Relaxed structures: Zr2TiMoSe8

A uniaxial stress strained Zr2TiMoSe8 along [010]. Positive strain is tensile. Indices refer to the conventional cell of the ordered crystal (P2/m). The atoms and the rest of the lattice relaxed, so that the only stress is the imposed one.

Zr2TiMoSe8 (P2/m), -1.5% uniaxial strain along [010], relaxed in PBE+D3(BJ) (VASP):
{"group": "P2/m", "cell": {"a": 6.168, "b": 3.497, "c": 12.008, "beta": 90.42}, "sites": [["Mo", "1c", 0, 0, 0.5], ["Se", "2m", 0.3211, 0, 0.1371], ["Se", "2m", 0.3232, 0, 0.6393], ["Se", "2n", 0.1544, 0.5, 0.3649], ["Se", "2n", 0.1547, 0.5, 0.8679], ["Ti", "1a", 0, 0, 0], ["Zr", "1e", 0.5, 0.5, 0], ["Zr", "1h", 0.5, 0.5, 0.5]]}

Zr2TiMoSe8 (P2/m), -3% uniaxial strain along [010], relaxed in PBE+D3(BJ) (VASP):
{"group": "P2/m", "cell": {"a": 6.185, "b": 3.444, "c": 12.059, "beta": 90.76}, "sites": [["Mo", "1c", 0, 0, 0.5], ["Se", "2m", 0.3208, 0, 0.1375], ["Se", "2m", 0.3231, 0, 0.6395], ["Se", "2n", 0.1544, 0.5, 0.3647], ["Se", "2n", 0.1547, 0.5, 0.8677], ["Ti", "1a", 0, 0, 0], ["Zr", "1e", 0.5, 0.5, 0], ["Zr", "1h", 0.5, 0.5, 0.5]]}

Zr2TiMoSe8 (P2/m), -4.5% uniaxial strain along [010], relaxed in PBE+D3(BJ) (VASP):
{"group": "P2/m", "cell": {"a": 6.203, "b": 3.39, "c": 12.09, "beta": 91.09}, "sites": [["Mo", "1c", 0, 0, 0.5], ["Se", "2m", 0.3206, 0, 0.138], ["Se", "2m", 0.3228, 0, 0.64], ["Se", "2n", 0.1545, 0.5, 0.3643], ["Se", "2n", 0.1549, 0.5, 0.8674], ["Ti", "1a", 0, 0, 0], ["Zr", "1e", 0.5, 0.5, 0], ["Zr", "1h", 0.5, 0.5, 0.5]]}

Zr2TiMoSe8 (P2/m), -4.5% uniaxial strain along [010], other dimensions held, relaxed in PBE+D3(BJ) (VASP):
{"group": "P2/m", "cell": {"a": 6.152, "b": 3.39, "c": 11.957, "beta": 90.05}, "sites": [["Mo", "1c", 0, 0, 0.5], ["Se", "2m", 0.317, 0, 0.1397], ["Se", "2m", 0.3193, 0, 0.6417], ["Se", "2n", 0.1583, 0.5, 0.3626], ["Se", "2n", 0.1584, 0.5, 0.8658], ["Ti", "1a", 0, 0, 0], ["Zr", "1e", 0.5, 0.5, 0], ["Zr", "1h", 0.5, 0.5, 0.5]]}
